Relaxed structures: Li2ZrMoO6

In Li2ZrMoO6, one Mo atom in 4 was replaced by V, Ta or W. All runs used one cell of 40 atoms, in which the atoms and the lattice relaxed.

Li2ZrMoO6 (R3), relaxed in PBEsol (Quantum ESPRESSO):
{"group": "R3", "cell": {"a": 5.237, "c": 14.037}, "sites": [["Li", "3a", 0, 0, 0.3498], ["Li", "3a", 0, 0, 0.6336], ["Mo", "3a", 0, 0, 0.149], ["O", "9b", 0.0438, 0.3749, 0.9122], ["O", "9b", 0.0488, 0.7124, 0.7565], ["Zr", "3a", 0, 0, 0.8615]]}

V substituting for Mo in Li2ZrMoO6 (R3), 1 in 4, relaxed in PBEsol (Quantum ESPRESSO):
{"group": "R3", "cell": {"a": 10.409, "c": 13.992}, "sites": [["Li", "3a", 0, 0, 0.3451], ["Li", "3a", 0, 0, 0.6347], ["Li", "9b", 0.0009, 0.4991, 0.6372], ["Li", "9b", 0.1687, 0.8296, 0.6859], ["Mo", "9b", 0.0025, 0.5024, 0.1486], ["O", "9b", 0.0018, 0.3564, 0.2463], ["O", "9b", 0.018, 0.8299, 0.5775], ["O", "9b", 0.0211, 0.1608, 0.0897], ["O", "9b", 0.023, 0.6668, 0.088], ["O", "9b", 0.142, 0.4752, 0.0886], ["O", "9b", 0.1471, 0.1396, 0.2442], ["O", "9b", 0.1649, 0.687, 0.5794], ["O", "9b", 0.1679, 0.0246, 0.7577], ["V", "3a", 0, 0, 0.1437], ["Zr", "3a", 0, 0, 0.8636], ["Zr", "9b", 0.0092, 0.5042, 0.8611]]}

Ta substituting for Mo in Li2ZrMoO6 (R3), 1 in 4, relaxed in PBEsol (Quantum ESPRESSO):
{"group": "R3", "cell": {"a": 10.498, "c": 14.039}, "sites": [["Li", "3a", 0, 0, 0.3523], ["Li", "3a", 0, 0, 0.6337], ["Li", "9b", 0.005, 0.5035, 0.6381], ["Li", "9b", 0.1652, 0.3452, 0.6857], ["Mo", "9b", 0.0003, 0.5022, 0.1478], ["O", "9b", 0.0006, 0.3562, 0.2452], ["O", "9b", 0.0013, 0.6893, 0.4223], ["O", "9b", 0.0013, 0.8528, 0.2469], ["O", "9b", 0.0038, 0.1898, 0.4231], ["O", "9b", 0.0214, 0.8322, 0.5772], ["O", "9b", 0.0284, 0.175, 0.0879], ["O", "9b", 0.1685, 0.6891, 0.5779], ["O", "9b", 0.1687, 0.025, 0.7557], ["Ta", "3a", 0, 0, 0.1497], ["Zr", "3a", 0, 0, 0.8599], ["Zr", "9b", 0.0015, 0.4988, 0.8603]]}

W substituting for Mo in Li2ZrMoO6 (R3), 1 in 4, relaxed in PBEsol (Quantum ESPRESSO):
{"group": "R3", "cell": {"a": 10.478, "c": 14.033}, "sites": [["Li", "3a", 0, 0, 0.353], ["Li", "3a", 0, 0, 0.634], ["Li", "9b", 0.0016, 0.5008, 0.6346], ["Li", "9b", 0.1662, 0.3365, 0.6835], ["Mo", "9b", 0.1661, 0.8325, 0.4822], ["O", "9b", 0.0009, 0.3553, 0.2454], ["O", "9b", 0.0013, 0.6911, 0.4226], ["O", "9b", 0.0013, 0.8554, 0.2455], ["O", "9b", 0.0019, 0.1907, 0.4231], ["O", "9b", 0.0207, 0.8319, 0.5786], ["O", "9b", 0.0232, 0.1658, 0.0895], ["O", "9b", 0.1677, 0.6884, 0.5784], ["O", "9b", 0.1683, 0.0248, 0.7561], ["W", "3a", 0, 0, 0.1511], ["Zr", "3a", 0, 0, 0.861], ["Zr", "9b", 0.1662, 0.3342, 0.1942]]}
